Relaxed structures: Ca2SiO4

Biaxial strain was applied to Ca2SiO4 in the (001) plane. Positive strain is tensile. The atoms and the rest of the lattice relaxed, so that the only stress is the imposed one.

Ca2SiO4 (Pnma), -1.5% biaxial strain in the (001) plane, relaxed in r2SCAN (VASP):
{"group": "Pnma", "cell": {"a": 11.065, "b": 6.663, "c": 5.144}, "sites": [["Ca", "4a", 0, 0, 0], ["Ca", "4c", 0.2195, 0.75, 0.4896], ["O", "4c", 0.0399, 0.75, 0.7037], ["O", "4c", 0.0924, 0.25, 0.7434], ["O", "8d", 0.1633, 0.0538, 0.2963], ["Si", "4c", 0.0967, 0.25, 0.4271]]}

Ca2SiO4 (Pnma), -1.5% biaxial strain in the (001) plane, relaxed in PBEsol (VASP):
{"group": "Pnma", "cell": {"a": 11.03, "b": 6.626, "c": 5.128}, "sites": [["Ca", "4a", 0, 0, 0], ["Ca", "4c", 0.2197, 0.75, 0.4903], ["O", "4c", 0.0411, 0.75, 0.7052], ["O", "4c", 0.0925, 0.25, 0.746], ["O", "8d", 0.1635, 0.0519, 0.2942], ["Si", "4c", 0.0965, 0.25, 0.4271]]}

Ca2SiO4 (Pnma), -3% biaxial strain in the (001) plane, relaxed in r2SCAN (VASP):
{"group": "Pnma", "cell": {"a": 10.897, "b": 6.562, "c": 5.202}, "sites": [["Ca", "4a", 0, 0, 0], ["Ca", "4c", 0.2198, 0.75, 0.4893], ["O", "4c", 0.041, 0.75, 0.7054], ["O", "4c", 0.0919, 0.25, 0.7391], ["O", "8d", 0.1642, 0.0519, 0.2949], ["Si", "4c", 0.0968, 0.25, 0.4265]]}

Ca2SiO4 (Pnma), -3% biaxial strain in the (001) plane, relaxed in PBEsol (VASP):
{"group": "Pnma", "cell": {"a": 10.862, "b": 6.525, "c": 5.187}, "sites": [["Ca", "4a", 0, 0, 0], ["Ca", "4c", 0.2199, 0.75, 0.49], ["O", "4c", 0.0422, 0.75, 0.707], ["O", "4c", 0.0919, 0.25, 0.7416], ["O", "8d", 0.1644, 0.05, 0.2928], ["Si", "4c", 0.0966, 0.25, 0.4265]]}

Ca2SiO4 (Pnma), -4.5% biaxial strain in the (001) plane, relaxed in r2SCAN (VASP):
{"group": "Pnma", "cell": {"a": 10.728, "b": 6.46, "c": 5.261}, "sites": [["Ca", "4a", 0, 0, 0], ["Ca", "4c", 0.2202, 0.75, 0.4892], ["O", "4c", 0.0422, 0.75, 0.7071], ["O", "4c", 0.0913, 0.25, 0.7348], ["O", "8d", 0.1652, 0.05, 0.2935], ["Si", "4c", 0.0969, 0.25, 0.4259]]}

Ca2SiO4 (Pnma), -4.5% biaxial strain in the (001) plane, relaxed in PBEsol (VASP):
{"group": "Pnma", "cell": {"a": 10.694, "b": 6.424, "c": 5.246}, "sites": [["Ca", "4a", 0, 0, 0], ["Ca", "4c", 0.2203, 0.75, 0.4897], ["O", "4c", 0.0434, 0.75, 0.7087], ["O", "4c", 0.0913, 0.25, 0.7372], ["O", "8d", 0.1653, 0.0482, 0.2912], ["Si", "4c", 0.0967, 0.25, 0.4259]]}

Ca2SiO4 (Pnma), -4.5% biaxial strain in the (001) plane, other dimensions held, relaxed in r2SCAN (VASP):
{"group": "Pnma", "cell": {"a": 10.728, "b": 6.46, "c": 5.088}, "sites": [["Ca", "4a", 0, 0, 0], ["Ca", "4c", 0.2201, 0.75, 0.4865], ["O", "4c", 0.0418, 0.75, 0.704], ["O", "4c", 0.0925, 0.25, 0.7437], ["O", "8d", 0.1659, 0.0502, 0.2928], ["Si", "4c", 0.0979, 0.25, 0.4271]]}

Ca2SiO4 (Pnma), -4.5% biaxial strain in the (001) plane, other dimensions held, relaxed in PBEsol (VASP):
{"group": "Pnma", "cell": {"a": 10.694, "b": 6.424, "c": 5.071}, "sites": [["Ca", "4a", 0, 0, 0], ["Ca", "4c", 0.2202, 0.75, 0.4869], ["O", "4c", 0.043, 0.75, 0.7057], ["O", "4c", 0.0926, 0.25, 0.7462], ["O", "8d", 0.1662, 0.0484, 0.2903], ["Si", "4c", 0.0978, 0.25, 0.427]]}
